Relaxed structures: CdO2

One point defect at a time was put into CdO2: O vacancy; Cd vacancy; Li interstitial. The perfect cell has 24 atoms. Its lattice was held, and the atoms relaxed.

CdO2 (Pa-3), relaxed in AM05 (SIESTA):
{"group": "Pa-3", "cell": {"a": 5.329}, "sites": [["Cd", "4a", 0, 0, 0], ["O", "8c", 0.0806, 0.5806, 0.9194]]}

A neutral O vacancy in CdO2 (Pa-3), 24-atom cell, relaxed in r2SCAN (VASP):
{"group": "R3", "cell": {"a": 7.539, "c": 18.467}, "sites": [["Cd", "3a", 0, 0, 0.4986], ["Cd", "3a", 0, 0, 0.9975], ["Cd", "9b", 0.0036, 0.5016, 0.4962], ["Cd", "9b", 0.1749, 0.3502, 0.3356], ["O", "3a", 0, 0, 0.2097], ["O", "3a", 0, 0, 0.2914], ["O", "3a", 0, 0, 0.7377], ["O", "9b", 0.0514, 0.6086, 0.2347], ["O", "9b", 0.0563, 0.6081, 0.7357], ["O", "9b", 0.1112, 0.3875, 0.5936], ["O", "9b", 0.1126, 0.3872, 0.0957]]}

A neutral O vacancy in CdO2 (Pa-3), 24-atom cell, relaxed in PBEsol (Quantum ESPRESSO):
{"group": "R3", "cell": {"a": 7.515, "c": 18.407}, "sites": [["Cd", "3a", 0, 0, 0.4986], ["Cd", "3a", 0, 0, 0.9975], ["Cd", "9b", 0.166, 0.3335, 0.8304], ["Cd", "9b", 0.1762, 0.8238, 0.3358], ["O", "3a", 0, 0, 0.2113], ["O", "3a", 0, 0, 0.2925], ["O", "3a", 0, 0, 0.732], ["O", "9b", 0.0501, 0.6076, 0.2341], ["O", "9b", 0.0568, 0.6081, 0.7363], ["O", "9b", 0.1121, 0.388, 0.5933], ["O", "9b", 0.1122, 0.3864, 0.096]]}

A neutral O vacancy in CdO2 (Pa-3), 24-atom cell, relaxed in AM05 (SIESTA):
{"group": "R3", "cell": {"a": 7.537, "c": 18.462}, "sites": [["Cd", "3a", 0, 0, 0.4988], ["Cd", "3a", 0, 0, 0.9972], ["Cd", "9b", 0.0014, 0.5001, 0.4966], ["Cd", "9b", 0.1756, 0.3515, 0.3358], ["O", "3a", 0, 0, 0.2108], ["O", "3a", 0, 0, 0.2918], ["O", "3a", 0, 0, 0.7352], ["O", "9b", 0.0504, 0.6078, 0.2344], ["O", "9b", 0.0566, 0.6078, 0.7359], ["O", "9b", 0.1117, 0.3873, 0.5935], ["O", "9b", 0.113, 0.3868, 0.0958]]}

A neutral Cd vacancy in CdO2 (Pa-3), 24-atom cell, spin-polarized, relaxed in r2SCAN (VASP):
{"group": "R-3", "cell": {"a": 7.539, "c": 18.467}, "sites": [["Cd", "3b", 0, 0, 0.5], ["Cd", "9d", 0, 0.5, 0.5], ["Cd", "9e", 0, 0.5, 0], ["O", "6c", 0, 0, 0.2099], ["O", "6c", 0, 0, 0.2904], ["O", "18f", 0.0379, 0.6059, 0.7405], ["O", "18f", 0.0593, 0.6042, 0.2354]]}

A neutral Cd vacancy in CdO2 (Pa-3), 24-atom cell, spin-polarized, relaxed in PBEsol (Quantum ESPRESSO):
{"group": "R-3", "cell": {"a": 7.515, "c": 18.407}, "sites": [["Cd", "3b", 0, 0, 0.5], ["Cd", "9d", 0, 0.5, 0.5], ["Cd", "9e", 0, 0.5, 0], ["O", "6c", 0, 0, 0.21], ["O", "6c", 0, 0, 0.29], ["O", "18f", 0.0375, 0.6076, 0.7406], ["O", "18f", 0.0585, 0.6021, 0.2356]]}

A neutral Cd vacancy in CdO2 (Pa-3), 24-atom cell, spin-polarized, relaxed in AM05 (SIESTA):
{"group": "R-3", "cell": {"a": 7.537, "c": 18.462}, "sites": [["Cd", "3b", 0, 0, 0.5], ["Cd", "9d", 0, 0.5, 0.5], ["Cd", "9e", 0, 0.5, 0], ["O", "6c", 0, 0, 0.2102], ["O", "6c", 0, 0, 0.2902], ["O", "18f", 0.04, 0.6057, 0.74], ["O", "18f", 0.0591, 0.603, 0.2354]]}

A neutral Li interstitial in CdO2 (Pa-3), 24-atom cell, spin-polarized, relaxed in r2SCAN (VASP):
25
Lattice="5.3309 0 5.3309 0 5.3309 5.3309 -5.3309 0 5.3309" pbc="T T T"
O -0.391 0.483 3.149
O -3.163 0.401 4.807
O 2.129 0.396 4.871
O 0.359 3.103 4.936
Cd 2.58 2.589 5.348
O -0.539 2.229 5.752
O -3.179 2.168 7.516
O 2.106 2.11 7.606
O 0.416 4.925 7.576
Cd -2.398 5.182 7.806
Cd -0.228 2.781 7.927
Cd 2.669 5.292 7.979
O -2.408 3.039 8.447
O 2.996 3.025 8.397
O -0.713 0.686 8.656
Li 1.054 0.858 8.687
O 0.333 3.028 10.184
Cd 2.559 2.623 10.638
Cd 5.228 5.323 10.718
Cd -0.05 5.285 10.771
O 3.039 4.818 10.944
O -2.332 4.854 11.007
O -0.523 2.254 11.141
O 0.713 4.817 12.794
Cd -0.022 2.794 13.343

A neutral Li interstitial in CdO2 (Pa-3), 24-atom cell, spin-polarized, relaxed in PBEsol (Quantum ESPRESSO):
25
Lattice="5.3136 0 5.3136 0 5.3136 5.3136 -5.3136 0 5.3136" pbc="T T T"
O -0.378 0.475 3.125
O -3.162 0.411 4.783
O 2.106 0.383 4.846
O 0.343 3.101 4.944
Cd 2.574 2.566 5.306
Cd 5.22 0.048 5.379
O -0.55 2.259 5.764
O -3.154 2.124 7.514
O 2.106 2.101 7.574
O 0.444 4.915 7.557
Cd -2.357 5.168 7.745
Cd -0.207 2.776 7.966
O -2.419 3.017 8.401
O 2.971 2.993 8.386
Li 0.933 0.664 8.501
O -0.787 0.813 8.756
O 0.301 3.065 10.21
Cd 2.505 2.623 10.628
O 3.035 4.807 10.843
Cd -0.06 5.302 10.784
O -2.331 4.84 10.942
O -0.538 2.309 11.146
O 0.872 4.666 12.625
Cd -0.011 2.819 13.322
Cd -2.574 5.261 13.271

A neutral Li interstitial in CdO2 (Pa-3), 24-atom cell, spin-polarized, relaxed in AM05 (SIESTA):
25
Lattice="5.3295 0 5.3295 0 5.3295 5.3295 -5.3295 0 5.3295" pbc="T T T"
O -0.402 0.471 3.137
O -3.145 0.389 4.829
O 2.136 0.383 4.864
O 0.361 3.093 4.928
Cd 2.587 2.572 5.338
O -0.531 2.225 5.743
O -3.192 2.166 7.516
O 2.118 2.13 7.595
O 0.417 4.925 7.574
Cd -2.416 5.18 7.8
Cd -0.25 2.792 7.911
O -2.424 3.031 8.436
O 2.997 3.026 8.402
O -0.729 0.717 8.678
Li 1.055 0.91 8.712
O 0.341 3.013 10.178
Cd 2.561 2.616 10.643
Cd 5.221 5.307 10.712
Cd -0.037 5.275 10.772
O 3.029 4.81 10.94
O -2.317 4.838 11.011
O -0.513 2.246 11.125
O 0.706 4.832 12.802
Cd -0.029 2.805 13.328
Cd -2.648 5.291 13.3
